Relaxed structures: Y6BiSe5

In Y6BiSe5, one Se atom in 15 (site 2 of 3) was replaced by S, Cl or Te. All runs used one cell of 36 atoms, in which the atoms and the lattice relaxed.

Y6BiSe5 (C2/m), relaxed in r2SCAN+D3(BJ):
{"group": "C2/m", "cell": {"a": 7.128, "b": 12.353, "c": 7.164, "beta": 109.55}, "sites": [["Bi", "2a", 0, 0, 0], ["Se", "2d", 0, 0.5, 0.5], ["Se", "4g", 0, 0.3319, 0], ["Se", "4h", 0, 0.1606, 0.5], ["Y", "4i", 0.2393, 0.5, 0.2603], ["Y", "8j", 0.2382, 0.3274, 0.7343]]}

Y6BiSe5 (C2/m), relaxed in HSE06:
{"group": "C2/m", "cell": {"a": 7.144, "b": 12.371, "c": 7.181, "beta": 109.52}, "sites": [["Bi", "2a", 0, 0, 0], ["Se", "2d", 0, 0.5, 0.5], ["Se", "4g", 0, 0.3319, 0], ["Se", "4h", 0, 0.1605, 0.5], ["Y", "4i", 0.2398, 0.5, 0.2619], ["Y", "8j", 0.2377, 0.3274, 0.7327]]}

S substituting for Se (site 2 of 3) in Y6BiSe5 (C2/m), 1 in 15, relaxed in r2SCAN:
36
Lattice="-1.1852 -6.2125 -6.755 -1.1852 6.2125 -6.755 9.5592 0 -6.7599" pbc="T T T"
Se 5.991 -2.018 -16.892
Se 5.991 1.98 -16.892
Y 7.284 -0.028 -15.281
Se 4.786 -4.12 -13.511
Bi 4.8 -0.008 -13.514
Se 4.787 4.129 -13.497
Bi 8.366 6.204 -13.514
Y 2.243 -0.147 -11.854
Y 2.344 -3.945 -11.841
Y -0.972 -2.128 -11.808
Y 6.082 -2.123 -11.716
Y 6.013 2.158 -11.73
Y 2.488 4.087 -11.689
Y 5.883 6.185 -11.747
Se 3.57 -6.13 -10.153
Se 3.585 1.949 -10.154
Se 3.602 -2.028 -10.141
Se 7.176 0.045 -10.137
Se 0.037 0.082 -10.115
Y 1.12 -2.125 -8.58
Y 8.27 -2.123 -8.557
Y 4.783 -4.054 -8.528
Y 4.899 -0.031 -8.509
Y 8.339 2.158 -8.543
Y 4.579 4.084 -8.46
Y 1.263 2.267 -8.428
Y 1.365 6.066 -8.414
Se 2.396 -4.118 -6.757
Se -1.179 -2.083 -6.771
Bi 2.396 -0.031 -6.757
Se -1.179 2.093 -6.757
S 2.396 4.129 -6.757
Y 0.009 -4.054 -4.985
Y -0.106 -0.031 -5.004
Se 1.19 -2.028 -3.372
Se 1.207 1.949 -3.359

S substituting for Se (site 2 of 3) in Y6BiSe5 (C2/m), 1 in 15, relaxed in PBEsol:
36
Lattice="-1.1649 -6.1303 -6.6745 -1.1649 6.1303 -6.6745 9.4371 0 -6.6866" pbc="T T T"
Se 5.923 -1.966 -16.696
Se 5.923 1.952 -16.696
Y 7.221 -0.015 -15.098
Se 4.733 -4.061 -13.359
Bi 4.751 -0.001 -13.367
Bi 8.259 6.129 -13.352
Se 4.734 4.066 -13.347
Y 2.352 -3.905 -11.692
Y -0.973 -2.116 -11.66
Y 2.224 -0.116 -11.719
Y 5.992 -2.111 -11.593
Y -1.123 2.131 -11.59
Y 5.956 2.132 -11.59
Y 2.456 4.015 -11.567
Se 3.518 -6.07 -10.036
Se 3.556 -1.976 -10.026
Se 7.088 0.022 -10.022
Se 0.056 0.061 -9.996
Se 3.538 1.917 -10.037
Y 1.117 -2.115 -8.465
Y 8.183 -2.111 -8.45
Y 8.219 2.132 -8.454
Y 4.697 -3.999 -8.442
Y 4.848 -0.016 -8.406
Y 4.546 4.015 -8.372
Y 1.221 2.225 -8.34
Y 1.349 6.014 -8.313
Se 2.369 -4.062 -6.679
Se -1.161 -2.064 -6.684
Bi 2.369 -0.027 -6.679
Se -1.16 2.069 -6.672
S 2.369 4.071 -6.679
Y -0.11 -0.016 -4.951
Y 6.954 -0.015 -4.945
Se 1.182 -1.976 -3.331
Se 1.2 1.917 -3.32

S substituting for Se (site 2 of 3) in Y6BiSe5 (C2/m), 1 in 15, relaxed in HSE06:
36
Lattice="-1.184 -6.1856 -6.7343 -1.184 6.1856 -6.7343 9.526 0 -6.735" pbc="T T T"
Se 5.965 -2.003 -16.836
Se 5.965 1.973 -16.836
Y 7.264 -0.029 -15.236
Se 4.769 -4.102 -13.466
Bi 4.786 -0.004 -13.475
Se 4.767 4.108 -13.454
Y 2.333 -3.926 -11.813
Y -0.971 -2.123 -11.78
Y 2.229 -0.147 -11.828
Y 6.058 -2.113 -11.679
Y 5.992 2.148 -11.681
Y 5.85 6.157 -11.702
Y 2.484 4.068 -11.649
Se 3.547 -6.105 -10.116
Se 3.583 -2.016 -10.11
Se 7.149 0.038 -10.102
Se 0.041 0.081 -10.087
Se 3.565 1.938 -10.119
Y 1.104 -2.118 -8.554
Y 4.76 -4.036 -8.504
Y 8.24 -2.113 -8.525
Y 4.885 -0.026 -8.482
Y 8.306 2.148 -8.523
Y 1.255 2.259 -8.39
Y 4.559 4.062 -8.424
Y 1.359 6.039 -8.375
Se 2.386 -4.093 -6.735
Se -1.179 -2.077 -6.749
Bi 2.386 -0.04 -6.735
Bi 9.512 -0.004 -6.73
Se -1.181 2.084 -6.737
S 2.386 4.111 -6.735
Y 0.012 -4.036 -4.966
Y -0.113 -0.026 -4.988
Se 1.189 -2.016 -3.359
Se 1.207 1.938 -3.35

Cl substituting for Se (site 2 of 3) in Y6BiSe5 (C2/m), 1 in 15, relaxed in r2SCAN:
36
Lattice="-1.1869 -6.2138 -6.8044 -1.1869 6.2138 -6.8044 9.5568 0 -6.8065" pbc="T T T"
Se 5.986 -1.986 -17.013
Se 5.986 2.004 -17.013
Y 7.274 0.028 -15.377
Se 4.781 -4.13 -13.606
Bi -2.345 -0.001 -13.614
Bi 4.76 -0.001 -13.605
Se 4.786 4.12 -13.612
Y 5.885 -6.186 -11.844
Y 5.995 -2.167 -11.799
Y -1.093 2.139 -11.767
Y 6.036 2.125 -11.789
Y 2.399 4.058 -11.804
Y 2.545 -4.187 -11.676
Y 2.347 0.15 -11.742
Se 3.581 -1.962 -10.23
Se -0.021 -0.094 -10.246
Se 7.173 -0.036 -10.208
Se 3.6 2.058 -10.166
Se 3.623 6.12 -10.169
Y 1.255 -6.064 -8.673
Y 1.057 2.026 -8.739
Y 4.875 4.045 -8.659
Y 4.695 -4.075 -8.647
Y 1.203 -2.156 -8.611
Y 8.351 -2.167 -8.618
Y 4.866 0.017 -8.591
Y 8.309 2.125 -8.628
Se 2.394 -4.133 -6.805
Se -1.184 -2.094 -6.803
Bi 2.394 0.054 -6.805
Se -1.179 2.083 -6.808
Cl 2.394 4.127 -6.805
Y -0.078 0.017 -5.019
Y -0.086 4.045 -4.951
Se 1.208 -1.962 -3.38
Se 1.189 2.058 -3.444

Cl substituting for Se (site 2 of 3) in Y6BiSe5 (C2/m), 1 in 15, relaxed in PBEsol:
36
Lattice="-1.1659 -6.1269 -6.7298 -1.1659 6.1269 -6.7298 9.4297 0 -6.7392" pbc="T T T"
Se 5.915 -1.959 -16.832
Se 5.915 1.955 -16.832
Y 7.192 0.01 -15.201
Se 4.724 -4.063 -13.464
Bi -2.299 -0.011 -13.462
Bi 4.7 -0.011 -13.464
Se 4.73 4.062 -13.468
Y 5.942 -2.132 -11.673
Y -1.087 2.127 -11.661
Y 5.955 2.107 -11.681
Y 2.399 4.009 -11.672
Y 2.499 -4.1 -11.579
Y -1.213 -2.138 -11.618
Y 2.305 0.109 -11.632
Se 3.543 -1.94 -10.114
Se -0.018 -0.051 -10.129
Se 7.081 -0.015 -10.103
Se 3.552 1.998 -10.071
Se 3.584 6.075 -10.067
Y 1.261 -6.018 -8.564
Y 1.067 2.027 -8.617
Y 4.779 3.989 -8.578
Y 4.653 -4 -8.534
Y 1.167 -2.118 -8.523
Y 8.219 -2.132 -8.532
Y 4.82 0.006 -8.492
Y 8.206 2.107 -8.524
Se 2.366 -4.07 -6.733
Se -1.164 -2.065 -6.728
Bi 2.366 0.045 -6.733
Se -1.158 2.064 -6.732
Cl 2.366 4.057 -6.733
Y -0.088 0.006 -4.974
Y 6.969 0.01 -5.004
Se 1.189 -1.94 -3.352
Se 1.18 1.998 -3.395

Cl substituting for Se (site 2 of 3) in Y6BiSe5 (C2/m), 1 in 15, relaxed in HSE06:
36
Lattice="-1.1827 -6.1857 -6.7988 -1.1827 6.1857 -6.7988 9.5145 0 -6.7994" pbc="T T T"
Se 5.958 -1.982 -16.997
Se 5.958 1.987 -16.997
Y 7.244 0.023 -15.367
Se 4.758 -4.108 -13.594
Bi -2.336 -0.006 -13.599
Bi 4.737 -0.006 -13.596
Se 4.765 4.103 -13.596
Y 5.854 -6.163 -11.829
Y 5.977 -2.151 -11.776
Y -1.102 2.14 -11.759
Y 5.997 2.116 -11.775
Y 2.399 4.047 -11.777
Y 2.524 -4.172 -11.662
Y 2.34 0.142 -11.723
Se 3.563 -1.961 -10.222
Se -0.027 -0.078 -10.245
Se 7.14 -0.023 -10.199
Se 3.582 2.041 -10.157
Se 3.61 6.107 -10.152
Y 1.243 -6.044 -8.674
Y 1.059 2.014 -8.735
Y 4.846 4.026 -8.664
Y 4.686 -4.046 -8.638
Y 8.304 -2.151 -8.621
Y 1.185 -2.139 -8.62
Y 4.843 0.009 -8.591
Y 8.283 2.116 -8.622
Se 2.383 -4.111 -6.799
Se -1.182 -2.083 -6.801
Bi 2.383 0.048 -6.799
Se -1.175 2.077 -6.803
Cl 2.383 4.115 -6.799
Y -0.077 0.009 -5.007
Y -0.08 4.026 -4.934
Se 1.203 -1.961 -3.376
Se 1.184 2.041 -3.441

Te substituting for Se (site 2 of 3) in Y6BiSe5 (C2/m), 1 in 15, relaxed in r2SCAN:
36
Lattice="-1.1888 -6.2422 -6.8082 -1.1888 6.2422 -6.8082 9.6064 0 -6.8163" pbc="T T T"
Se 6.024 -1.984 -17.027
Se 6.024 2.024 -17.027
Y 7.309 0.034 -15.399
Y 7.209 4.065 -15.43
Se 4.835 -4.16 -13.609
Bi 4.816 0.016 -13.606
Se 8.402 2.082 -13.637
Se 4.82 4.14 -13.621
Y 5.928 -6.208 -11.847
Y 6.028 -2.177 -11.816
Y 2.345 0.128 -11.781
Y -1.096 2.134 -11.788
Y 6.097 2.138 -11.795
Y 2.416 4.066 -11.829
Y 2.56 -4.179 -11.718
Se 3.617 -1.97 -10.213
Se -0.013 -0.095 -10.236
Se 7.213 -0.046 -10.219
Se 3.634 2.064 -10.185
Se 3.644 6.147 -10.194
Y 1.071 2.063 -8.712
Y 1.286 -6.114 -8.649
Y 4.726 -4.108 -8.642
Y 1.214 -2.177 -8.601
Y 4.913 0.033 -8.582
Y 8.328 2.138 -8.643
Y 4.9 4.064 -8.641
Bi -1.185 -6.226 -6.824
Se 2.41 -4.138 -6.811
Se -1.19 -2.103 -6.809
Bi 2.41 0.024 -6.811
Te 2.41 4.133 -6.811
Y -0.094 0.033 -5.04
Y -0.081 4.064 -4.981
Se 1.203 -1.97 -3.409
Se 1.185 2.064 -3.437

Te substituting for Se (site 2 of 3) in Y6BiSe5 (C2/m), 1 in 15, relaxed in PBEsol:
36
Lattice="-1.1703 -6.1576 -6.7323 -1.1703 6.1576 -6.7323 9.4816 0 -6.7445" pbc="T T T"
Se 5.951 -1.964 -16.841
Se 5.951 1.969 -16.841
Y 7.229 0.01 -15.219
Se 4.777 -4.097 -13.459
Se 8.308 -2.074 -13.476
Bi 4.753 0.005 -13.456
Se 8.295 2.061 -13.49
Se 4.763 4.083 -13.473
Y 5.843 -6.148 -11.73
Y 5.981 -2.141 -11.679
Y 2.314 0.11 -11.65
Y -1.097 2.128 -11.676
Y 6 2.126 -11.684
Y 2.42 4.022 -11.697
Y 2.524 -4.117 -11.596
Se 3.569 -1.951 -10.102
Se -0.017 -0.068 -10.134
Se 7.121 -0.011 -10.109
Se 3.586 2.019 -10.068
Se 3.607 6.09 -10.071
Y 1.276 -6.048 -8.555
Y 1.066 2.041 -8.609
Y 4.821 4.011 -8.556
Y 4.687 -4.03 -8.529
Y 1.17 -2.136 -8.508
Y 8.261 -2.141 -8.538
Y 4.861 0.01 -8.483
Y 8.242 2.126 -8.533
Se 2.38 -4.079 -6.736
Bi 2.38 0.024 -6.736
Te 2.38 4.074 -6.736
Y -0.101 0.01 -4.99
Y -0.061 4.011 -4.917
Se 1.191 -1.951 -3.371
Se 1.174 2.019 -3.405
Bi 0.007 0.005 -0.017

Te substituting for Se (site 2 of 3) in Y6BiSe5 (C2/m), 1 in 15, relaxed in r2SCAN+D3(BJ):
36
Lattice="-1.1823 -6.2063 -6.7714 -1.1823 6.2063 -6.7714 9.5525 0 -6.7792" pbc="T T T"
Se 5.99 -1.973 -16.935
Se 5.99 2.008 -16.935
Y 7.27 0.029 -15.311
Se 8.369 -2.091 -13.552
Se 8.354 2.072 -13.564
Se 4.808 -4.135 -13.535
Bi 4.788 0.015 -13.532
Se 4.793 4.115 -13.547
Y 5.892 -6.177 -11.788
Y 5.999 -2.163 -11.753
Y 2.408 4.045 -11.766
Y 2.544 -4.154 -11.657
Y 2.331 0.123 -11.719
Y -1.093 2.126 -11.729
Y 6.059 2.129 -11.735
Se 3.596 -1.96 -10.158
Se -0.015 -0.091 -10.183
Se 7.172 -0.04 -10.164
Se 3.613 2.05 -10.129
Se 3.625 6.116 -10.136
Y 1.066 2.053 -8.662
Y 1.279 -6.083 -8.6
Y 4.703 -4.08 -8.591
Y 1.202 -2.162 -8.554
Y 8.346 -2.163 -8.574
Y 8.285 2.129 -8.592
Y 4.87 4.041 -8.592
Y 4.888 0.03 -8.532
Bi -1.178 -6.191 -6.787
Se 2.396 -4.114 -6.774
Bi 2.396 0.024 -6.774
Te 2.396 4.108 -6.774
Y -0.096 0.03 -5.016
Y -0.078 4.041 -4.956
Se 1.196 -1.96 -3.39
Se 1.179 2.05 -3.419

Te substituting for Se (site 2 of 3) in Y6BiSe5 (C2/m), 1 in 15, relaxed in HSE06:
36
Lattice="-1.1852 -6.2134 -6.7928 -1.1852 6.2134 -6.7928 9.5682 0 -6.7994" pbc="T T T"
Se 5.998 -1.978 -16.988
Se 5.998 2.008 -16.988
Y 7.281 0.029 -15.368
Se 4.815 -4.138 -13.578
Se 8.381 -2.093 -13.593
Bi 4.796 0.012 -13.574
Se 8.366 2.075 -13.604
Se 4.801 4.121 -13.589
Y 5.9 -6.185 -11.814
Y 6.009 -2.165 -11.778
Y -1.103 2.13 -11.76
Y 6.064 2.132 -11.765
Y 2.415 4.052 -11.794
Y 2.545 -4.158 -11.691
Y 2.336 0.12 -11.749
Se 3.598 -1.966 -10.189
Se -0.015 -0.085 -10.217
Se 7.183 -0.036 -10.195
Se 3.615 2.05 -10.159
Se 3.628 6.129 -10.166
Y 1.068 2.055 -8.692
Y 1.277 -6.094 -8.634
Y 4.716 -4.084 -8.623
Y 1.198 -2.161 -8.589
Y 8.357 -2.165 -8.611
Y 4.894 0.027 -8.567
Y 8.303 2.132 -8.625
Y 4.874 4.048 -8.631
Se 2.399 -4.118 -6.795
Bi 2.399 0.024 -6.795
Te 2.399 4.113 -6.795
Y -0.095 0.027 -5.023
Y -0.076 4.048 -4.959
Se 1.2 -1.966 -3.401
Se 1.184 2.05 -3.431
Bi 0.003 0.012 -0.016
